Relaxed structures: SrCaSb

In SrCaSb, every Ca atom was replaced by Mg or Ba. Each began in the structure of SrCaSb, and the atoms and the lattice relaxed within its symmetry.

SrCaSb (I4/mmm), relaxed in PBEsol (VASP):
{"group": "I4/mmm", "cell": {"a": 4.832, "c": 17.179}, "sites": [["Ca", "4c", 0, 0.5, 0], ["Sb", "4e", 0, 0, 0.3693], ["Sr", "4e", 0, 0, 0.1748]]}

SrBaSb (I4/mmm), relaxed in PBEsol (VASP):
{"group": "I4/mmm", "cell": {"a": 4.969, "c": 18.299}, "sites": [["Ba", "4c", 0, 0.5, 0], ["Sb", "4e", 0, 0, 0.3618], ["Sr", "4e", 0, 0, 0.1812]]}

SrBaSb (I4/mmm), held on the lattice of SrCaSb, relaxed in r2SCAN (VASP):
{"group": "I4/mmm", "cell": {"a": 4.899, "c": 17.365}, "sites": [["Ba", "4c", 0, 0.5, 0], ["Sb", "4e", 0, 0, 0.3598], ["Sr", "4e", 0, 0, 0.1793]]}

SrBaSb (I4/mmm), held on the lattice of SrCaSb, relaxed in PBEsol (VASP):
{"group": "I4/mmm", "cell": {"a": 4.832, "c": 17.177}, "sites": [["Ba", "4c", 0, 0.5, 0], ["Sb", "4e", 0, 0, 0.3604], ["Sr", "4e", 0, 0, 0.1793]]}
